Relaxed structures: V3Nb3Ge2Si

Hydrostatic pressure was applied to V3Nb3Ge2Si. The atoms and the lattice relaxed at each pressure.

V3Nb3Ge2Si (P-62m), spin-polarized, relaxed in PBEsol (GPAW):
{"group": "P-62m", "cell": {"a": 6.744, "c": 3.406}, "sites": [["Ge", "2c", "1/3", "2/3", 0], ["Nb", "3g", 0, 0.4027, 0.5], ["Si", "1b", 0, 0, 0.5], ["V", "3f", 0, 0.7485, 0]]}

V3Nb3Ge2Si (P-62m), at 5 GPa, spin-polarized, relaxed in PBEsol (GPAW):
{"group": "P-62m", "cell": {"a": 6.713, "c": 3.347}, "sites": [["Ge", "2c", "1/3", "2/3", 0], ["Nb", "3g", 0, 0.4008, 0.5], ["Si", "1b", 0, 0, 0.5], ["V", "3f", 0, 0.7469, 0]]}

V3Nb3Ge2Si (P-62m), at 10 GPa, spin-polarized, relaxed in PBEsol (GPAW):
{"group": "P-62m", "cell": {"a": 6.679, "c": 3.306}, "sites": [["Ge", "2c", "1/3", "2/3", 0], ["Nb", "3g", 0, 0.4002, 0.5], ["Si", "1b", 0, 0, 0.5], ["V", "3f", 0, 0.746, 0]]}

V3Nb3Ge2Si (P-62m), at 20 GPa, spin-polarized, relaxed in PBEsol (GPAW):
{"group": "P-62m", "cell": {"a": 6.607, "c": 3.248}, "sites": [["Ge", "2c", "1/3", "2/3", 0], ["Nb", "3g", 0, 0.3999, 0.5], ["Si", "1b", 0, 0, 0.5], ["V", "3f", 0, 0.745, 0]]}
